Relaxed structures: NiAl

In NiAl, every Al atom was replaced by Zn or Mo. Each began in the structure of NiAl, and the atoms and the lattice relaxed within its symmetry.

NiZn (Pm-3m), held on the lattice of NiAl, spin-polarized, relaxed in PBEsol (our DFT code):
{"group": "Pm-3m", "cell": {"a": 2.862}, "sites": [["Ni", "1b", 0.5, 0.5, 0.5], ["Zn", "1a", 0, 0, 0]]}

NiZn (Pm-3m), held on the lattice of NiAl, spin-polarized, relaxed in PBE (Quantum ESPRESSO):
{"group": "Pm-3m", "cell": {"a": 2.892}, "sites": [["Ni", "1b", 0.5, 0.5, 0.5], ["Zn", "1a", 0, 0, 0]]}

NiZn (Pm-3m), held on the lattice of NiAl, spin-polarized, relaxed in r2SCAN (VASP):
{"group": "Pm-3m", "cell": {"a": 2.861}, "sites": [["Ni", "1b", 0.5, 0.5, 0.5], ["Zn", "1a", 0, 0, 0]]}
